Relaxed structures: ScTlSe2

Films of ScTlSe2 with (11-20) faces were cut to different thicknesses. Each has the bulk's composition, and bare surfaces. Indices refer to the conventional cell of the ordered crystal (R-3m). The in-plane lattice was held at the bulk's, and all atoms relaxed.

The (11-20) surface of ScTlSe2 (R-3m), 3.9 Å film, relaxed in PBEsol (VASP):
8
Lattice="7.9133 -0.0003 0 -1.9232 6.478 0 0 0 14.9506" pbc="T T F"
Se 1.08 1.92 6.378
Se 4.91 4.558 6.378
Tl 3.957 0 6.492
Sc -0.962 3.239 7.275
Sc 0 0 7.675
Tl 2.995 3.239 8.459
Se 5.872 1.319 8.573
Se 0.118 5.159 8.573

The (11-20) surface of ScTlSe2 (R-3m), 5.9 Å film, relaxed in PBEsol (VASP):
12
Lattice="7.9133 -0.0003 0 -1.9232 6.478 0 0 0 16.9011" pbc="T T F"
Tl 3.957 0 6.289
Se 0.967 1.628 6.442
Se 5.023 4.849 6.442
Sc -0.962 3.239 6.811
Sc 0 0 8.451
Se 5.704 1.585 8.451
Tl 2.995 3.239 8.451
Se 0.286 4.893 8.451
Sc -0.962 3.239 10.09
Se 0.967 1.628 10.459
Se 5.023 4.849 10.459
Tl 3.957 0 10.612

The (11-20) surface of ScTlSe2 (R-3m), 7.8 Å film, relaxed in PBEsol (VASP):
16
Lattice="7.9133 -0.0003 0 -1.9232 6.478 0 0 0 18.8517" pbc="T T F"
Se 0.968 1.646 6.362
Se 5.022 4.832 6.362
Tl 3.957 0 6.52
Sc -0.962 3.239 6.967
Tl 2.995 3.239 8.104
Sc 0 0 8.169
Se 5.777 1.63 8.553
Se 0.213 4.848 8.553
Se 1.174 1.609 10.299
Se 4.816 4.869 10.299
Tl 3.957 0 10.748
Sc -0.962 3.239 10.683
Sc 0 0 11.885
Tl 2.995 3.239 12.332
Se 5.984 1.593 12.489
Se 0.006 4.885 12.489
